TaBiN2 (P-6)

This crystal was built from TaSbN2 (P-6; itself made from TaN by substitution) by replacing Sb by Bi.

PBEsol: plane-wave DFT (our DFT code), gave the structure
PET-MAD-S 1.6: machine-learned potential, relaxed for itself

Computing times, on virtual CPUs of a shared Intel Xeon (Granite Rapids) server
Method | k-points | One run
PBEsol (our DFT code) | 6×6×4 | 87 s on 1 CPU
r2SCAN (VASP) | 6×6×4 | not given
PET-MAD-S 1.6 | n/a | under 1 s on 1 CPU
One run is the wall time to compute the 12-atom cell from scratch, at fixed geometry with those k-points, plus any analysis of its bands, orbitals and charges, which differs between methods.

A machine-learned potential finds that this structure, once disturbed, distorts and gains at least 39 meV per atom. The density of states is a broadened average over interpolated bands, and can be 20% or more from the value at the Fermi level itself.

data_TaBiN2
_symmetry_space_group_name_H-M 'P-6'
_symmetry_Int_Tables_number 174
_cell_length_a 5.564
_cell_length_b 5.564
_cell_length_c 7.007
_cell_angle_alpha 90
_cell_angle_beta 90
_cell_angle_gamma 120
loop_
_atom_site_label
_atom_site_fract_x
_atom_site_fract_y
_atom_site_fract_z
N1 0.3547 0.067 0.3114
Bi1 0.3333 0.6667 0
Bi2 0.6667 0.3333 0
Bi3 0.3333 0.6667 0.5
Ta1 0 0 0.2221
Ta2 0.6667 0.3333 0.5

Property | PBEsol | PET-MAD-S 1.6
Formation energy (eV/atom) | −0.142 | −0.186
Volume per atom (Å³) | 15.66 | 15.91
Bulk modulus (GPa) | n/a | 126
Density of states within 0.4 eV of E_F (states/eV per atom) | 0.32 | n/a

It has no band gap in PBEsol, and the states at the Fermi level are mainly Bi p, Ta d and N p.

At 0 K, PET-MAD-S 1.6 finds it unstable, with imaginary vibration at the zone centre (down to 61i cm⁻¹).